Orthorhombic HgPdO2 from first principles

This crystal was modelled from CdPdO2 (P21/c; itself made from AgO by substitution) by replacing Cd by Hg.

We optimised the atoms and lattice with plane-wave PBE in VASP, keeping the symmetry. We then ran the hybrid HSE06@PBE (GPAW) on the result. For comparison we relaxed it with the machine-learned potential SevenNet-0.

Computing times, on virtual CPUs of a shared server
Method | k-points | One run
PBE (VASP) | 5×5×4 | not given
r2SCAN (Quantum ESPRESSO) | 5×5×4 | 4.8 min on 4 CPUs
HSE06@PBE (GPAW) | 3×3×3 | not given
SevenNet-0 | n/a | 1.1 s on 1 CPU
One run is the wall time to compute the 8-atom cell from scratch, at fixed geometry with those k-points, plus any analysis of its bands, orbitals and charges, which differs between methods.

A machine-learned potential finds that this structure, once disturbed, distorts and gains at least 21 meV per atom. Spin-orbit coupling is left out of the properties listed below, though the crystal holds Hg.

Method | Band gap (eV) | Formation energy (eV/atom) | Volume per atom (Å³) | Highest TO phonon at Γ (cm⁻¹)
PBE | 0.10 | −0.370 | 15.33 | 553
HSE06@PBE | 1.15 | n/a | n/a | n/a
SevenNet-0 | n/a | −0.380 | 15.04 | 518

The PBE gap is so narrow that the bands may be crossed or inverted.

At 0 K, PBE finds it unstable, with imaginary vibration at the zone centre (down to 93i cm⁻¹).

The crystal is orthorhombic (Pmna). Its primitive cell in JSON:
{"lattice_angstrom": [[4.797, 0.0, 0.6402], [0.0, 4.629, 0.0], [-0.7243, 0.0, 5.4273]], "species": ["O", "O", "O", "O", "Pd", "Pd", "Hg", "Hg"], "fractional": [[0.8062, 0.25, 0.25], [0.1938, 0.75, 0.25], [0.1938, 0.75, 0.75], [0.8062, 0.25, 0.75], [0.0, 0.5, 0.5], [0.0, 0.0, 0.0], [0.5, 0.5, 0.0], [0.5, 0.0, 0.5]]}

Hg has 4 O at 2.33 Å; Pd has 4 O at 2.02 Å.